Relaxed structures: Ge3Bi2Te6

In Ge3Bi2Te6, one Ge atom in 9 (site 3 of 3) was replaced by Al or Sb. All runs used one cell of 33 atoms, in which the atoms and the lattice relaxed.

Ge3Bi2Te6 (P1), relaxed in rVV10:
33
Lattice="6.5258 3.7611 0.0036 0.0017 7.5193 0.0053 0.0026 -2.491 21.8056" pbc="T T T"
Te 0.001 2.509 2.089
Te 4.351 2.51 2.09
Te 2.177 6.269 2.092
Bi 2.176 1.257 4.252
Bi 0.002 5.016 4.254
Bi 4.352 5.017 4.255
Te 0.001 0.004 6.062
Te 2.177 3.764 6.065
Te 4.353 7.524 6.068
Ge 0.002 2.513 8.332
Ge 4.352 2.514 8.333
Ge 2.178 6.273 8.335
Te 2.177 1.261 9.737
Te 0.003 5.02 9.74
Te 4.353 5.021 9.74
Te 0.002 0.01 12.581
Te 2.178 3.77 12.584
Te 4.354 7.53 12.587
Ge 0.002 2.516 13.983
Ge 4.352 2.517 13.983
Ge 2.178 6.276 13.986
Te 2.177 1.264 16.287
Te 0.003 5.023 16.289
Te 4.353 5.024 16.29
Ge 2.178 3.77 17.712
Ge 6.528 3.771 17.712
Ge 4.353 7.53 17.715
Te 0.003 2.522 19.953
Te 4.353 2.523 19.953
Te 2.179 6.282 19.956
Bi 2.178 1.27 21.788
Bi 0.004 5.029 21.791
Bi 4.354 5.03 21.791

Ge3Bi2Te6 (P1), relaxed in r2SCAN+rVV10:
33
Lattice="6.362 3.67 0.0004 -0.0009 7.3416 0.0029 -0.0032 -2.4391 21.5699" pbc="T T T"
Te 4.24 2.447 2.044
Te 2.119 6.118 2.046
Te 6.361 6.117 2.045
Bi 2.12 1.225 4.184
Bi -0.001 4.896 4.186
Bi 4.24 4.896 4.186
Te -0.001 0.002 5.988
Te 2.12 3.673 5.989
Te 4.24 7.343 5.99
Ge -0.002 2.449 8.161
Ge 4.24 2.448 8.16
Ge 2.119 6.119 8.162
Te 2.119 1.225 9.545
Te -0.002 4.896 9.546
Te 4.24 4.895 9.546
Te -0.002 0.006 12.561
Te 2.118 3.677 12.562
Te 4.238 7.347 12.563
Ge -0.002 2.454 13.942
Ge 4.239 2.453 13.941
Ge 2.118 6.124 13.943
Te 2.118 1.229 16.144
Te -0.003 4.9 16.146
Te 4.239 4.9 16.146
Ge -0.002 0.006 17.544
Ge 2.118 3.677 17.546
Ge 4.239 7.347 17.547
Te -0.004 2.455 19.694
Te 4.238 2.455 19.693
Te 2.117 6.126 19.695
Bi 2.117 1.232 21.519
Bi -0.004 4.903 21.52
Bi 4.237 4.903 21.52

Al substituting for Ge (site 3 of 3) in Ge3Bi2Te6 (P1), 1 in 9, relaxed in rVV10:
33
Lattice="6.4949 3.7508 0.0002 0 7.5017 0.0005 -0.0002 -2.4992 21.8015" pbc="T T T"
Te 0 2.501 2.077
Te 4.33 2.501 2.072
Te 2.165 6.252 2.078
Bi 2.185 1.261 4.214
Bi 4.33 4.979 4.214
Bi 6.475 8.763 4.216
Te 0.009 0.006 6.055
Te 2.156 3.756 6.055
Te 4.329 7.489 6.056
Ge 0 2.501 8.337
Ge 4.33 2.499 8.334
Ge 2.165 6.252 8.337
Te 2.165 1.25 9.749
Te 4.33 4.999 9.748
Te 0 5.001 9.75
Te 0 0.001 12.612
Te 2.165 3.752 12.613
Te 4.33 7.502 12.595
Ge 4.33 2.493 14.015
Ge 2.172 6.255 14.015
Ge 6.488 6.255 14.015
Te 2.197 1.234 16.343
Te 4.33 5.042 16.344
Te 6.463 8.736 16.344
Ge 0 0.002 17.726
Ge 2.165 3.753 17.726
Al 4.33 7.505 17.781
Te 4.33 2.417 19.861
Te 2.238 6.296 19.863
Te 6.421 6.296 19.863
Bi 2.138 1.267 21.726
Bi 0.026 5.019 21.726
Bi 4.329 4.972 21.727

Al substituting for Ge (site 3 of 3) in Ge3Bi2Te6 (P1), 1 in 9, relaxed in r2SCAN+rVV10:
33
Lattice="6.3395 3.6611 0.001 0.0011 7.3203 0.0008 0.0018 -2.4379 21.5278" pbc="T T T"
Te 0.001 2.44 2.035
Te 4.227 2.441 2.016
Te 2.114 6.101 2.035
Bi 2.13 1.229 4.146
Bi 4.227 4.862 4.145
Bi 6.325 8.55 4.147
Te 0.01 0.005 5.976
Te 2.104 3.665 5.976
Te 4.228 7.308 5.977
Ge 0.001 2.44 8.151
Ge 4.227 2.439 8.152
Ge 2.115 6.101 8.152
Te 2.112 1.22 9.544
Te 0.004 4.88 9.545
Te 4.228 4.879 9.544
Te 4.228 7.323 12.532
Te 0.001 0.002 12.558
Te 2.115 3.663 12.558
Ge 4.228 2.427 13.937
Ge 2.128 6.109 13.937
Ge 6.328 6.11 13.938
Te 2.147 1.205 16.178
Te 4.228 4.922 16.178
Te 6.309 8.526 16.179
Ge 0.002 0.003 17.538
Ge 2.115 3.663 17.539
Al 4.229 7.324 17.609
Te 4.228 2.354 19.566
Te 2.193 6.148 19.567
Te 6.264 6.149 19.568
Bi 2.093 1.236 21.427
Bi 0.025 4.896 21.427
Bi 4.229 4.858 21.428

Sb substituting for Ge (site 3 of 3) in Ge3Bi2Te6 (P1), 1 in 9, relaxed in rVV10:
33
Lattice="6.564 3.7971 -0.0011 -0.0002 7.5946 -0.0021 -0.0003 -2.5376 21.618" pbc="T T T"
Bi 2.197 3.792 0.016
Bi 6.555 3.792 0.016
Bi 4.376 7.605 0.016
Te 0 2.531 2.067
Te 4.376 2.531 2.081
Te 2.188 6.328 2.066
Bi 2.189 1.264 4.235
Bi 4.376 5.057 4.232
Bi 6.562 8.858 4.233
Te 2.189 3.794 6.02
Te 6.563 3.794 6.02
Te 4.376 7.594 6.019
Ge 0 2.526 8.257
Ge 4.376 2.527 8.255
Ge 2.187 6.324 8.256
Te 2.191 1.259 9.644
Te 4.376 5.061 9.644
Te 6.561 8.854 9.642
Te 0 -0.002 12.438
Te 2.187 3.796 12.437
Te 4.376 7.592 12.463
Ge 0.012 2.522 13.829
Ge 4.376 2.546 13.83
Ge 2.175 6.319 13.828
Te 2.093 1.319 16.094
Te 4.376 4.947 16.092
Te 0.095 5.116 16.093
Sb 4.376 7.594 17.533
Ge -0.001 -0.003 17.598
Ge 2.188 3.794 17.597
Te 0.009 2.52 19.789
Te 4.376 2.536 19.787
Te 2.178 6.318 19.788

Sb substituting for Ge (site 3 of 3) in Ge3Bi2Te6 (P1), 1 in 9, relaxed in r2SCAN+rVV10:
33
Lattice="6.412 3.7025 0.0006 0 7.405 0.0011 -0.0001 -2.465 21.3617" pbc="T T T"
Te 0 2.469 2.023
Te 4.275 2.469 2.042
Te 2.137 6.172 2.023
Bi 2.139 1.235 4.168
Bi 4.275 4.934 4.166
Bi 6.41 8.64 4.169
Te 2.141 3.702 5.946
Te 6.408 3.702 5.946
Te 4.275 7.411 5.948
Ge 0 2.468 8.083
Ge 4.275 2.468 8.078
Ge 2.137 6.171 8.083
Te 2.138 1.233 9.448
Te 4.275 4.941 9.449
Te 6.411 8.638 9.449
Te 0 0.003 12.405
Te 2.137 3.705 12.406
Te 4.275 7.407 12.424
Ge 0.01 2.465 13.774
Ge 4.275 2.485 13.775
Ge 2.127 6.168 13.774
Te 2.037 1.295 15.929
Te 4.275 4.821 15.928
Te 0.1 4.997 15.929
Ge 2.138 3.706 17.409
Ge 6.411 3.706 17.409
Sb 4.275 7.411 17.374
Te 0.013 2.464 19.517
Te 4.275 2.485 19.515
Te 2.124 6.166 19.518
Bi 2.15 1.231 21.354
Bi 6.399 1.231 21.354
Bi 4.275 4.955 21.356
